Relaxed structures: RuSi

Biaxial strain was applied to RuSi in the (111) plane. Positive strain is tensile. The atoms and the rest of the lattice relaxed, so that the only stress is the imposed one.

RuSi (P213), -0.75% biaxial strain in the (111) plane, relaxed in HSE06:
{"group": "R3", "cell": {"a": 6.572, "c": 8.149}, "sites": [["Ru", "3a", 0, 0, 0.1211], ["Ru", "9b", 0.0862, 0.673, 0.2934], ["Si", "3a", 0, 0, 0.412], ["Si", "9b", 0.0493, 0.2742, 0.8622]]}

RuSi (P213), -0.75% biaxial strain in the (111) plane, relaxed in PBEsol:
{"group": "R3", "cell": {"a": 6.582, "c": 8.162}, "sites": [["Ru", "3a", 0, 0, 0.1188], ["Ru", "9b", 0.0878, 0.6762, 0.2942], ["Si", "3a", 0, 0, 0.4113], ["Si", "9b", 0.0483, 0.2736, 0.8625]]}

RuSi (P213), -0.75% biaxial strain in the (111) plane, relaxed in r2SCAN:
{"group": "R3", "cell": {"a": 6.603, "c": 8.186}, "sites": [["Ru", "3a", 0, 0, 0.1203], ["Ru", "9b", 0.0868, 0.6741, 0.2937], ["Si", "3a", 0, 0, 0.412], ["Si", "9b", 0.0491, 0.274, 0.8623]]}

RuSi (P213), +0.75% biaxial strain in the (111) plane, relaxed in HSE06:
{"group": "R3", "cell": {"a": 6.671, "c": 8.081}, "sites": [["Ru", "3a", 0, 0, 0.8785], ["Ru", "9b", 0.0036, 0.7521, 0.3742], ["Si", "3a", 0, 0, 0.5871], ["Si", "9b", 0.1083, 0.391, 0.8039]]}

RuSi (P213), +0.75% biaxial strain in the (111) plane, relaxed in PBEsol:
{"group": "R3", "cell": {"a": 6.682, "c": 8.085}, "sites": [["Ru", "3a", 0, 0, 0.8809], ["Ru", "9b", 0.0066, 0.7536, 0.3735], ["Si", "3a", 0, 0, 0.5879], ["Si", "9b", 0.1077, 0.3914, 0.8036]]}

RuSi (P213), +0.75% biaxial strain in the (111) plane, relaxed in r2SCAN:
{"group": "R3", "cell": {"a": 6.703, "c": 8.114}, "sites": [["Ru", "3a", 0, 0, 0.8792], ["Ru", "9b", 0.0043, 0.7525, 0.374], ["Si", "3a", 0, 0, 0.5871], ["Si", "9b", 0.1082, 0.3908, 0.8039]]}

RuSi (P213), +1.5% biaxial strain in the (111) plane, relaxed in HSE06:
{"group": "R3", "cell": {"a": 6.72, "c": 8.049}, "sites": [["Ru", "3a", 0, 0, 0.8784], ["Ru", "9b", 0.0022, 0.7517, 0.3747], ["Si", "3a", 0, 0, 0.5866], ["Si", "9b", 0.1083, 0.3903, 0.8037]]}

RuSi (P213), +1.5% biaxial strain in the (111) plane, relaxed in PBEsol:
{"group": "R3", "cell": {"a": 6.732, "c": 8.051}, "sites": [["Ru", "3a", 0, 0, 0.8809], ["Ru", "9b", 0.0052, 0.7532, 0.3739], ["Si", "3a", 0, 0, 0.5875], ["Si", "9b", 0.1077, 0.3906, 0.8033]]}

RuSi (P213), +1.5% biaxial strain in the (111) plane, relaxed in r2SCAN:
{"group": "R3", "cell": {"a": 6.753, "c": 8.082}, "sites": [["Ru", "3a", 0, 0, 0.879], ["Ru", "9b", 0.0028, 0.752, 0.3745], ["Si", "3a", 0, 0, 0.5867], ["Si", "9b", 0.1081, 0.39, 0.8036]]}

RuSi (P213), +1.5% biaxial strain in the (111) plane, other dimensions held, relaxed in HSE06:
{"group": "R3", "cell": {"a": 6.72, "c": 8.109}, "sites": [["Ru", "3a", 0, 0, 0.8773], ["Ru", "9b", 0.0015, 0.7511, 0.3748], ["Si", "3a", 0, 0, 0.5863], ["Si", "9b", 0.1087, 0.3904, 0.804]]}

RuSi (P213), +1.5% biaxial strain in the (111) plane, other dimensions held, relaxed in PBEsol:
{"group": "R3", "cell": {"a": 6.732, "c": 8.123}, "sites": [["Ru", "3a", 0, 0, 0.8794], ["Ru", "9b", 0.0043, 0.7525, 0.3741], ["Si", "3a", 0, 0, 0.5871], ["Si", "9b", 0.1082, 0.3908, 0.8038]]}

RuSi (P213), +1.5% biaxial strain in the (111) plane, other dimensions held, relaxed in r2SCAN:
{"group": "R3", "cell": {"a": 6.753, "c": 8.149}, "sites": [["Ru", "3a", 0, 0, 0.8776], ["Ru", "9b", 0.0019, 0.7513, 0.3747], ["Si", "3a", 0, 0, 0.5863], ["Si", "9b", 0.1087, 0.3902, 0.804]]}
